NbFe3Te4 (P-43m)

This crystal was modelled from NbNi3Se4 (P-43m) by replacing Se by Te, then replacing Ni by Fe.

Structure relaxed by PBEsol in the program Quantum ESPRESSO. Relaxed separately: the machine-learned potential PET-OMat-S and r2SCAN (VASP).

Computing times, on virtual CPUs of a shared Intel Xeon server
Method | k-points | One run
PBEsol (Quantum ESPRESSO) | 6×6×6 | 92 s on 8 CPUs
r2SCAN (VASP) | 6×6×6 | not given
HSE06 (VASP) | 6×6×6 | not given
PET-OMat-S | n/a | under 1 s on 1 CPU
PBEsol+DMFT (w2dynamics) | 6×6×6 | not given
One run is the wall time to compute the 8-atom cell from scratch, at fixed geometry with those k-points, plus any analysis of its bands, orbitals and charges, which differs between methods. HSE06 (VASP) takes its exact exchange from every second k-point along each axis. DMFT's k-points and times are for primitive cells, which can have fewer atoms, and one run covers its bands and all the iterations of its loop.

Spin-orbit coupling is left out of the properties listed below, though the crystal holds Te. The spins were started parallel, and another order may lie lower.

The crystal is cubic (P-43m). Its primitive cell in JSON:
{"lattice_angstrom": [[5.8074, 0.0, 0.0], [0.0, 5.8074, 0.0], [0.0, 0.0, 5.8074]], "species": ["Fe", "Fe", "Fe", "Te", "Te", "Te", "Te", "Nb"], "fractional": [[0.0, 0.5, 0.5], [0.5, 0.0, 0.5], [0.5, 0.5, 0.0], [0.2297, 0.2297, 0.2297], [0.2297, 0.7703, 0.7703], [0.7703, 0.7703, 0.2297], [0.7703, 0.2297, 0.7703], [0.5, 0.5, 0.5]]}

At 0 K, PET-OMat-S finds no imaginary vibration in a supercell of 64 atoms. In PBEsol it is unstable against its elements.

Property | PBEsol | PET-OMat-S | r2SCAN
Band gap (eV) | 0.00 | n/a | 0.61
Formation energy (eV/atom) | 0.071 | −0.022 | −0.196
Spin moment per atom (μB) | 1.11 | n/a | 1.13
Volume per atom (Å³) | 24.48 | 26.30 | 27.02
Bulk modulus (GPa) | n/a | 24 | n/a

It has no band gap in PBEsol, and the states at the Fermi level are mainly Fe d. LDA in the program GPAW has no result, as it didn't converge within the allowed steps. Dynamical mean-field theory (PBEsol+DMFT in w2dynamics; U = 6.6 eV and J = 0.82 eV on Fe d; U = 3 eV and J = 0.48 eV on Nb d; a static U of 2 eV on Te p) describes the paramagnet at 600 K. Such results depend on U and J, and a gap is typically 0.6 eV off. The paramagnet is an insulator, whose states are 74% Fe and Nb d just below the gap and 87% just above. It has a gap of about 0.5 eV and unscreened d moments of up to 2.7 μB.